Relaxed structures: MgB7

In MgB7, one B atom in 56 (site 5 of 5) was replaced by Ga, Ge or Sn. All runs used one cell of 64 atoms, in which the atoms and the lattice relaxed.

MgB7 (Imma), relaxed in r2SCAN+D3(BJ):
{"group": "Imma", "cell": {"a": 5.937, "b": 10.385, "c": 8.066}, "sites": [["B", "8h", 0, 0.0826, 0.1764], ["B", "8h", 0, 0.1419, 0.3848], ["B", "8h", 0, 0.1663, 0.9756], ["B", "16j", 0.1557, 0.064, 0.8366], ["B", "16j", 0.2471, 0.0782, 0.0447], ["Mg", "4c", 0.25, 0.25, 0.25], ["Mg", "4e", 0, 0.25, 0.6364]]}

MgB7 (Imma), relaxed in HSEsol:
{"group": "Imma", "cell": {"a": 5.928, "b": 10.371, "c": 8.051}, "sites": [["B", "8h", 0, 0.0827, 0.1764], ["B", "8h", 0, 0.1428, 0.3848], ["B", "8h", 0, 0.166, 0.9757], ["B", "16j", 0.1554, 0.0634, 0.8368], ["B", "16j", 0.2467, 0.078, 0.0449], ["Mg", "4c", 0.25, 0.25, 0.25], ["Mg", "4e", 0, 0.25, 0.6361]]}

MgB7 (Imma), relaxed in HSE06:
{"group": "Imma", "cell": {"a": 5.943, "b": 10.409, "c": 8.075}, "sites": [["B", "8h", 0, 0.0826, 0.1762], ["B", "8h", 0, 0.1421, 0.3846], ["B", "8h", 0, 0.1661, 0.9755], ["B", "16j", 0.1555, 0.0633, 0.8368], ["B", "16j", 0.2466, 0.0779, 0.0447], ["Mg", "4c", 0.25, 0.25, 0.25], ["Mg", "4e", 0, 0.25, 0.6352]]}

Ga substituting for B (site 5 of 5) in MgB7 (Imma), 1 in 56, relaxed in r2SCAN:
64
Lattice="3.0274 5.2587 -4.0252 -2.9619 5.2721 4.0907 6.0486 0.0881 8.1596" pbc="T T T"
B 2.06 4.577 -2.685
B 2.96 6.106 -2.578
B 3.012 6.724 -0.89
B 1.482 6.065 -0.312
B 4.56 6.116 -0.318
B -0.014 6.974 0.239
B 0.004 8.728 0.265
B 1.494 4.429 0.409
B 4.566 4.498 0.426
B 3.056 3.796 1.017
Mg 3.272 7.875 1.138
B 0.917 5.916 1.367
B 5.098 5.974 1.376
B 0.932 9.794 1.408
B 0.002 4.375 1.454
B 6.036 4.448 1.481
Mg 1.531 2.689 2.138
Mg 4.577 2.752 2.227
B 3.029 4.467 2.69
B 2.088 5.981 2.791
B 3.971 5.987 2.787
B 2.144 9.918 2.809
Mg 0.438 8.062 3.05
B -0.011 3.787 3.152
B 6.052 3.889 3.194
B -1.576 4.297 3.684
B 1.54 4.516 3.765
B 4.519 4.52 3.762
B 7.561 4.505 3.769
B 3.077 7.075 3.909
B 3.08 8.842 3.934
B 3.016 1.804 4.297
B 3.03 3.585 4.318
Ga -1.238 6.16 4.363
B 4.541 6.144 4.48
B 7.565 6.146 4.501
B 1.628 6.187 4.512
B 6.046 6.81 5.066
B 0.258 7.028 5.141
Mg 6.335 2.689 5.178
B 3.92 0.71 5.415
B 2.112 4.677 5.45
B 3.986 4.663 5.441
B 3.074 6.194 5.55
Mg 4.55 7.955 6.161
Mg 7.57 7.952 6.163
B 0.075 6.215 6.746
B 5.043 0.729 6.8
B 0.98 4.672 6.842
B 5.13 4.671 6.844
B 6.056 6.199 6.756
B 6.054 9.696 6.769
B 6.985 4.667 6.873
Mg 3.343 2.703 7.084
B 3.069 6.764 7.255
B 1.535 6.138 7.83
B 4.586 6.13 7.8
B 5.931 1.838 7.896
B 6.03 3.587 7.961
B 1.523 4.506 8.533
B 4.571 4.505 8.531
B 3.032 3.832 9.097
B 5.083 5.974 9.479
B 3.868 5.98 10.768

Ga substituting for B (site 5 of 5) in MgB7 (Imma), 1 in 56, relaxed in r2SCAN+D3(BJ):
64
Lattice="3.0174 5.2332 -4.0078 -2.9506 5.2448 4.0719 6.0292 0.0877 8.1248" pbc="T T T"
B 2.055 4.552 -2.673
B 2.953 6.077 -2.565
B 3.005 6.7 -0.883
B 1.481 6.038 -0.31
B 4.545 6.089 -0.315
B -0.012 6.94 0.237
B 0.005 8.682 0.264
B 1.492 4.406 0.405
B 4.551 4.475 0.423
B 3.047 3.773 1.009
Mg 3.246 7.843 1.146
B 0.005 4.352 1.449
B 0.916 5.889 1.363
B 5.084 5.948 1.372
B 0.933 9.741 1.403
B 6.018 4.425 1.476
Mg 1.527 2.675 2.126
Mg 4.563 2.738 2.215
B 3.022 4.445 2.676
B 2.084 5.954 2.777
B 3.961 5.961 2.774
B 2.139 9.866 2.793
Mg 0.424 8.014 3.022
B -0.01 3.76 3.14
B 6.033 3.862 3.183
B -1.57 4.271 3.668
B 1.535 4.491 3.748
B 4.508 4.496 3.747
B 7.536 4.481 3.755
B 3.068 7.043 3.892
B 3.073 8.796 3.917
B 3.008 1.798 4.278
B 3.023 3.566 4.298
Ga -1.229 6.126 4.342
B 4.529 6.116 4.461
B 7.541 6.117 4.481
B 1.625 6.157 4.491
B 6.029 6.783 5.041
B 0.258 6.996 5.114
Mg 6.294 2.682 5.173
B 3.909 0.709 5.393
B 2.109 4.65 5.427
B 3.976 4.638 5.419
B 3.066 6.165 5.528
Mg 4.538 7.915 6.137
Mg 7.55 7.912 6.133
B 0.078 6.184 6.715
B 6.039 6.17 6.726
B 6.037 9.646 6.738
B 5.028 0.729 6.77
B 0.98 4.645 6.811
B 5.116 4.645 6.813
B 6.965 4.643 6.842
Mg 3.305 2.685 7.038
B 3.062 6.738 7.227
B 1.535 6.108 7.797
B 4.572 6.101 7.768
B 5.914 1.83 7.863
B 6.014 3.567 7.927
B 1.523 4.48 8.495
B 4.557 4.479 8.492
B 3.025 3.804 9.054
B 5.069 5.946 9.44
B 3.858 5.952 10.721

Ga substituting for B (site 5 of 5) in MgB7 (Imma), 1 in 56, relaxed in HSE06:
64
Lattice="3.0227 5.2474 -4.0118 -2.9534 5.2589 4.0776 6.038 0.0906 8.135" pbc="T T T"
B 2.056 4.571 -2.675
B 2.955 6.093 -2.572
B 3.008 6.721 -0.884
B 1.479 6.052 -0.31
B 4.554 6.105 -0.317
B -0.015 6.955 0.239
B 0.002 8.707 0.267
B 1.489 4.42 0.408
B 4.559 4.493 0.425
B 3.05 3.787 1.013
Mg 3.293 7.865 1.139
B 0.002 4.362 1.45
B 0.913 5.898 1.365
B 5.091 5.959 1.374
B 0.93 9.774 1.403
B 6.025 4.439 1.478
Mg 1.527 2.685 2.127
Mg 4.568 2.75 2.223
B 3.025 4.458 2.683
B 2.087 5.965 2.782
B 3.964 5.971 2.778
B 2.145 9.903 2.799
Mg 0.464 8.042 3.039
B -0.013 3.766 3.144
B 6.04 3.871 3.188
B -1.581 4.285 3.668
B 1.538 4.509 3.753
B 4.51 4.513 3.752
B 7.546 4.498 3.761
B 3.072 7.061 3.896
B 3.077 8.826 3.923
B 3.01 1.801 4.285
B 3.025 3.581 4.307
Ga -1.219 6.141 4.347
B 4.532 6.131 4.467
B 7.551 6.132 4.488
B 1.63 6.174 4.498
B 6.035 6.804 5.048
B 0.267 7.026 5.125
Mg 6.342 2.684 5.169
B 3.91 0.706 5.398
B 2.112 4.673 5.435
B 3.979 4.659 5.427
B 3.07 6.184 5.533
Mg 4.542 7.937 6.142
Mg 7.557 7.934 6.145
B 0.077 6.205 6.725
B 6.045 6.188 6.736
B 6.04 9.67 6.749
B 5.031 0.722 6.78
B 0.98 4.667 6.822
B 5.124 4.666 6.823
B 6.972 4.664 6.852
Mg 3.36 2.697 7.061
B 3.064 6.76 7.236
B 1.533 6.124 7.806
B 4.58 6.115 7.777
B 5.921 1.829 7.871
B 6.021 3.58 7.937
B 1.521 4.497 8.507
B 4.565 4.495 8.505
B 3.027 3.814 9.067
B 5.076 5.956 9.451
B 3.86 5.956 10.738

Ge substituting for B (site 5 of 5) in MgB7 (Imma), 1 in 56, relaxed in r2SCAN:
64
Lattice="3.0216 5.2732 -4.0341 -2.9662 5.28 4.0835 6.0353 0.0702 8.1526" pbc="T T T"
B 2.049 4.59 -2.697
B 2.952 6.133 -2.569
B 3.01 6.743 -0.899
B 1.482 6.08 -0.324
B 4.555 6.12 -0.332
B -0.004 6.996 0.24
B 0.001 8.751 0.265
B 1.485 4.427 0.399
B 4.559 4.49 0.412
B 3.041 3.785 0.99
Mg 3.259 7.868 1.147
B 0.003 4.379 1.441
B 0.929 5.925 1.359
B 5.088 5.977 1.368
B 0.931 9.802 1.411
B 6.026 4.442 1.462
Mg 1.551 2.712 2.191
Mg 4.573 2.743 2.199
B 3.026 4.457 2.685
B 2.082 5.979 2.772
B 3.968 5.983 2.773
B 2.128 9.929 2.789
Mg 0.471 8.032 2.991
B -0.014 3.791 3.152
B 6.043 3.886 3.177
B -1.563 4.296 3.687
B 4.508 4.518 3.746
B 1.536 4.513 3.757
B 7.551 4.5 3.753
B 3.063 7.08 3.882
B 3.069 8.845 3.901
B 3.009 1.799 4.305
B 3.024 3.578 4.322
Ge -1.308 6.174 4.374
B 4.525 6.149 4.468
B 1.623 6.174 4.495
B 7.551 6.153 4.484
B 6.036 6.81 5.047
B 0.228 7.001 5.116
Mg 6.207 2.728 5.187
B 3.924 0.7 5.409
B 2.104 4.672 5.441
B 3.98 4.662 5.433
B 3.062 6.205 5.533
Mg 4.541 7.957 6.148
Mg 7.553 7.96 6.133
B 6.046 6.206 6.748
B 5.033 0.722 6.788
B 0.98 4.661 6.831
B 5.11 4.672 6.828
B 0.071 6.21 6.751
B 6.034 9.704 6.755
B 6.974 4.666 6.852
Mg 3.182 2.71 7.049
B 3.06 6.773 7.243
B 1.527 6.142 7.813
B 4.578 6.138 7.789
B 5.897 1.85 7.863
B 6.017 3.586 7.936
B 1.511 4.5 8.528
B 4.56 4.499 8.516
B 3.024 3.834 9.089
B 5.079 5.974 9.465
B 3.868 5.983 10.735

Ge substituting for B (site 5 of 5) in MgB7 (Imma), 1 in 56, relaxed in r2SCAN+D3(BJ):
64
Lattice="3.0102 5.2477 -4.0167 -2.956 5.2542 4.0649 6.014 0.0685 8.1168" pbc="T T T"
B 2.043 4.567 -2.683
B 2.941 6.107 -2.557
B 2.997 6.718 -0.891
B 1.475 6.053 -0.323
B 4.537 6.093 -0.331
B -0.007 6.965 0.238
B 0 8.709 0.264
B 1.479 4.403 0.396
B 4.541 4.466 0.409
B 3.03 3.762 0.982
Mg 3.246 7.835 1.155
B 0 4.354 1.438
B 0.923 5.898 1.356
B 5.07 5.948 1.362
B 0.929 9.754 1.405
B 6.006 4.417 1.457
Mg 1.546 2.698 2.179
Mg 4.556 2.729 2.187
B 3.016 4.433 2.671
B 2.076 5.952 2.758
B 3.956 5.956 2.76
B 2.122 9.879 2.774
Mg 0.461 7.989 2.967
B -0.012 3.764 3.142
B 6.021 3.859 3.166
B -1.558 4.271 3.671
B 1.53 4.489 3.74
B 4.494 4.493 3.73
B 7.524 4.476 3.737
B 3.054 7.045 3.865
B 3.057 8.799 3.883
B 2.999 1.789 4.286
B 3.014 3.557 4.302
Ge -1.302 6.142 4.352
B 4.511 6.12 4.449
B 1.616 6.145 4.476
B 7.523 6.124 4.463
B 6.015 6.784 5.021
B 0.227 6.973 5.088
Mg 6.178 2.715 5.176
B 3.91 0.697 5.387
B 2.099 4.647 5.418
B 3.967 4.637 5.41
B 3.052 6.176 5.512
Mg 4.524 7.917 6.121
Mg 7.526 7.919 6.106
B 0.071 6.181 6.717
B 6.022 6.178 6.715
B 6.012 9.652 6.721
B 5.015 0.718 6.757
B 0.978 4.636 6.798
B 5.091 4.647 6.795
B 6.949 4.641 6.82
Mg 3.172 2.695 7.006
B 3.047 6.748 7.216
B 5.879 1.84 7.829
B 1.522 6.112 7.779
B 4.559 6.109 7.754
B 5.994 3.567 7.901
B 1.508 4.475 8.488
B 4.541 4.474 8.477
B 3.013 3.805 9.045
B 5.059 5.945 9.423
B 3.853 5.953 10.686

Sn substituting for B (site 5 of 5) in MgB7 (Imma), 1 in 56, relaxed in r2SCAN:
64
Lattice="3.0411 5.3038 -4.0367 -2.9565 5.3119 4.1097 6.0735 0.1053 8.2023" pbc="T T T"
B 2.078 4.59 -2.673
B 2.963 6.137 -2.601
B 3.032 6.68 -0.93
B 1.484 6.095 -0.314
B 4.589 6.164 -0.319
B -0.024 7.012 0.232
B -0.021 8.763 0.282
B 1.491 4.458 0.433
B 4.594 4.549 0.449
B 3.075 3.833 1.049
Mg 3.298 7.855 1.108
B 0.918 5.966 1.379
B 5.112 6.032 1.39
B -0.006 4.425 1.474
B 6.06 4.5 1.492
B 0.963 9.809 1.458
Mg 1.535 2.713 2.172
Mg 4.618 2.804 2.293
B 3.053 4.512 2.724
B 2.11 6.035 2.818
B 3.998 6.045 2.809
B 2.183 10.009 2.843
Mg 0.616 8.176 3.105
B 0.008 3.855 3.187
B 6.088 3.984 3.202
B 1.577 4.568 3.801
B 4.544 4.579 3.789
B 7.603 4.564 3.801
B -1.529 4.056 3.86
B 3.118 7.147 3.933
B 3.126 8.926 3.96
Sn -1.134 6.146 4.177
B 3.025 1.831 4.331
B 3.053 3.626 4.358
B 4.574 6.206 4.514
B 7.59 6.214 4.525
B 1.689 6.256 4.56
B 6.081 6.854 5.111
Mg 6.314 2.836 5.165
B 0.327 7.119 5.212
B 3.906 0.732 5.447
B 2.146 4.731 5.492
B 4.023 4.716 5.475
B 3.116 6.263 5.583
Mg 4.603 8.045 6.227
Mg 7.627 8.029 6.177
B 5 0.772 6.824
B 0.104 6.271 6.794
B 6.091 6.255 6.795
B 1.015 4.721 6.884
B 5.164 4.723 6.881
B 7.022 4.717 6.923
Mg 3.28 2.766 7.149
B 3.101 6.807 7.285
B 4.618 6.182 7.815
B 5.887 1.905 7.908
B 1.556 6.196 7.876
B 6.041 3.643 8.018
B 1.546 4.563 8.592
B 4.595 4.567 8.579
B 3.063 3.916 9.173
B 5.068 6.055 9.491
B 3.731 6.208 10.618
B 3.094 4.515 10.874

Sn substituting for B (site 5 of 5) in MgB7 (Imma), 1 in 56, relaxed in r2SCAN+D3(BJ):
64
Lattice="3.0318 5.2812 -4.0218 -2.9462 5.2871 4.0925 6.0532 0.104 8.1697" pbc="T T T"
B 2.073 4.57 -2.661
B 2.956 6.114 -2.593
B 3.024 6.658 -0.926
B 1.482 6.07 -0.315
B 4.572 6.139 -0.318
B -0.024 6.983 0.229
B -0.022 8.723 0.279
B 1.489 4.436 0.43
B 4.578 4.528 0.445
B 3.065 3.812 1.041
Mg 3.275 7.817 1.112
B 0.916 5.943 1.373
B 5.095 6.008 1.384
B -0.004 4.404 1.468
B 6.04 4.48 1.487
B 0.962 9.764 1.451
Mg 1.532 2.7 2.163
Mg 4.601 2.791 2.282
B 3.043 4.491 2.711
B 2.103 6.01 2.805
B 3.985 6.02 2.797
B 2.176 9.961 2.828
Mg 0.609 8.135 3.084
B 0.008 3.828 3.176
B 6.068 3.957 3.191
B -1.523 4.033 3.848
B 1.57 4.543 3.786
B 7.577 4.544 3.784
B 4.532 4.557 3.774
B 3.107 7.117 3.916
B 3.115 8.885 3.944
Sn -1.127 6.114 4.156
B 3.015 1.825 4.313
B 3.044 3.609 4.34
B 1.683 6.228 4.541
B 4.561 6.181 4.494
B 7.566 6.19 4.505
B 6.062 6.834 5.086
Mg 6.292 2.826 5.153
B 0.326 7.091 5.188
B 3.892 0.731 5.427
B 2.139 4.707 5.472
B 4.01 4.692 5.455
B 3.106 6.236 5.562
Mg 4.588 8.009 6.2
Mg 7.604 7.992 6.15
B 4.983 0.772 6.796
B 0.103 6.242 6.765
B 6.073 6.228 6.764
B 1.011 4.695 6.856
B 5.149 4.698 6.851
B 7.001 4.692 6.894
Mg 3.271 2.754 7.109
B 3.092 6.784 7.259
B 1.554 6.17 7.845
B 4.603 6.155 7.783
B 5.871 1.897 7.876
B 6.023 3.624 7.986
B 4.579 4.543 8.544
B 1.543 4.539 8.557
B 3.054 3.887 9.132
B 5.052 6.03 9.454
B 3.719 6.182 10.574
B 3.087 4.493 10.829

Sn substituting for B (site 5 of 5) in MgB7 (Imma), 1 in 56, relaxed in HSE06:
64
Lattice="3.0332 5.291 -4.0283 -2.9525 5.302 4.102 6.0528 0.1038 8.1798" pbc="T T T"
B 2.074 4.581 -2.664
B 2.95 6.124 -2.604
B 3.024 6.67 -0.938
B 1.477 6.084 -0.317
B 4.574 6.149 -0.319
B -0.03 6.996 0.228
B -0.033 8.744 0.282
B 1.485 4.452 0.432
B 4.579 4.539 0.444
B 3.064 3.822 1.045
Mg 3.234 7.794 1.086
B 0.911 5.952 1.373
B 5.095 6.012 1.382
B -0.008 4.416 1.472
B 6.041 4.491 1.487
B 0.954 9.789 1.455
Mg 1.525 2.701 2.15
Mg 4.601 2.795 2.281
B 3.039 4.503 2.716
B 2.101 6.017 2.815
B 3.979 6.026 2.804
B 2.171 9.99 2.84
Mg 0.579 8.17 3.094
B 0.01 3.826 3.184
B 6.067 3.965 3.191
B 1.567 4.554 3.792
B 4.529 4.569 3.78
B 7.582 4.562 3.783
B -1.519 4.023 3.878
B 3.101 7.129 3.928
B 3.109 8.91 3.956
Sn -1.134 6.105 4.166
B 3.015 1.826 4.314
B 3.042 3.622 4.342
B 1.676 6.239 4.547
B 4.557 6.193 4.5
B 7.566 6.205 4.508
Mg 6.339 2.835 5.145
B 6.057 6.854 5.095
B 0.317 7.106 5.194
B 3.889 0.729 5.433
B 2.137 4.726 5.479
B 4.005 4.711 5.461
B 3.102 6.248 5.569
Mg 4.586 8.03 6.217
Mg 7.601 8.011 6.161
B 4.981 0.768 6.81
B 6.071 6.242 6.776
B 0.092 6.256 6.778
B 1.004 4.718 6.871
B 5.148 4.716 6.866
B 6.999 4.711 6.905
Mg 3.312 2.766 7.142
B 3.086 6.801 7.268
B 4.6 6.164 7.795
B 5.877 1.901 7.885
B 1.545 6.184 7.859
B 6.024 3.638 8.001
B 1.536 4.556 8.573
B 4.58 4.558 8.562
B 3.05 3.899 9.152
B 5.051 6.041 9.472
B 3.712 6.219 10.587
B 3.09 4.514 10.851
